Relaxed structures: Mo3Ge

In Mo3Ge, one Mo atom in 24 was replaced by Ti, Fe or Ta. All runs used one cell of 32 atoms, in which the atoms and the lattice relaxed.

Ti substituting for Mo in Mo3Ge (Pm-3n), 1 in 24, relaxed in r2SCAN:
{"group": "I-4m2", "cell": {"a": 9.877, "c": 9.845}, "sites": [["Ge", "8i", 0, 0.2506, 0.3749], ["Ge", "8i", 0, 0.2521, 0.8742], ["Mo", "2a", 0, 0, 0], ["Mo", "2b", 0, 0, 0.5], ["Mo", "2c", 0, 0.5, 0.25], ["Mo", "4e", 0, 0, 0.2502], ["Mo", "4f", 0, 0.5, 0.5011], ["Mo", "16j", 0.125, 0.2498, 0.6246], ["Mo", "16j", 0.1251, 0.2499, 0.125], ["Ti", "2d", 0, 0.5, 0.75]]}

Ti substituting for Mo in Mo3Ge (Pm-3n), 1 in 24, relaxed in PBEsol:
{"group": "I-4m2", "cell": {"a": 9.824, "c": 9.791}, "sites": [["Ge", "8i", 0, 0.2507, 0.375], ["Ge", "8i", 0, 0.2521, 0.8741], ["Mo", "2a", 0, 0, 0], ["Mo", "2b", 0, 0, 0.5], ["Mo", "2c", 0, 0.5, 0.25], ["Mo", "4e", 0, 0, 0.2501], ["Mo", "4f", 0, 0.5, 0.5014], ["Mo", "16j", 0.125, 0.2497, 0.6246], ["Mo", "16j", 0.1251, 0.2499, 0.1249], ["Ti", "2d", 0, 0.5, 0.75]]}

Fe substituting for Mo in Mo3Ge (Pm-3n), 1 in 24, spin-polarized, relaxed in r2SCAN:
{"group": "I-4m2", "cell": {"a": 9.857, "c": 9.841}, "sites": [["Fe", "2d", 0, 0.5, 0.75], ["Ge", "8i", 0, 0.2506, 0.3743], ["Ge", "8i", 0, 0.2548, 0.8726], ["Mo", "2a", 0, 0, 0], ["Mo", "2b", 0, 0, 0.5], ["Mo", "2c", 0, 0.5, 0.25], ["Mo", "4e", 0, 0, 0.2496], ["Mo", "4f", 0, 0.5, 0.5007], ["Mo", "16j", 0.1247, 0.2496, 0.1241], ["Mo", "16j", 0.1251, 0.2502, 0.6245]]}

Fe substituting for Mo in Mo3Ge (Pm-3n), 1 in 24, spin-polarized, relaxed in PBEsol:
{"group": "I-4m2", "cell": {"a": 9.799, "c": 9.775}, "sites": [["Fe", "2d", 0, 0.5, 0.75], ["Ge", "8i", 0, 0.2507, 0.3743], ["Ge", "8i", 0, 0.2549, 0.872], ["Mo", "2a", 0, 0, 0], ["Mo", "2b", 0, 0, 0.5], ["Mo", "2c", 0, 0.5, 0.25], ["Mo", "4e", 0, 0, 0.2494], ["Mo", "4f", 0, 0.5, 0.5022], ["Mo", "16j", 0.1246, 0.2496, 0.1239], ["Mo", "16j", 0.1249, 0.2501, 0.6246]]}

Ta substituting for Mo in Mo3Ge (Pm-3n), 1 in 24, relaxed in r2SCAN:
{"group": "I-4m2", "cell": {"a": 9.878, "c": 9.893}, "sites": [["Ge", "8i", 0, 0.2503, 0.3748], ["Ge", "8i", 0, 0.2506, 0.874], ["Mo", "2b", 0, 0, 0.5], ["Mo", "2c", 0, 0.5, 0.25], ["Mo", "2d", 0, 0.5, 0.75], ["Mo", "4e", 0, 0, 0.2526], ["Mo", "4f", 0, 0.5, 0.0004], ["Mo", "16j", 0.1251, 0.2501, 0.1251], ["Mo", "16j", 0.1251, 0.2499, 0.6245], ["Ta", "2a", 0, 0, 0]]}

Ta substituting for Mo in Mo3Ge (Pm-3n), 1 in 24, relaxed in PBEsol:
{"group": "I-4m2", "cell": {"a": 9.826, "c": 9.84}, "sites": [["Ge", "8i", 0, 0.2502, 0.3748], ["Ge", "8i", 0, 0.2507, 0.874], ["Mo", "2b", 0, 0, 0.5], ["Mo", "2c", 0, 0.5, 0.25], ["Mo", "2d", 0, 0.5, 0.75], ["Mo", "4e", 0, 0, 0.2525], ["Mo", "4f", 0, 0.5, 0.0004], ["Mo", "16j", 0.1251, 0.2502, 0.1251], ["Mo", "16j", 0.1251, 0.2499, 0.6245], ["Ta", "2a", 0, 0, 0]]}

Ta substituting for Mo in Mo3Ge (Pm-3n), 1 in 24, relaxed in HSE06:
{"group": "I-4m2", "cell": {"a": 9.831, "c": 9.846}, "sites": [["Ge", "8i", 0, 0.2504, 0.3747], ["Ge", "8i", 0, 0.2509, 0.8738], ["Mo", "2b", 0, 0, 0.5], ["Mo", "2c", 0, 0.5, 0.25], ["Mo", "2d", 0, 0.5, 0.75], ["Mo", "4e", 0, 0, 0.253], ["Mo", "4f", 0, 0.5, 0.0004], ["Mo", "16j", 0.1251, 0.2502, 0.1251], ["Mo", "16j", 0.1252, 0.2497, 0.6244], ["Ta", "2a", 0, 0, 0]]}
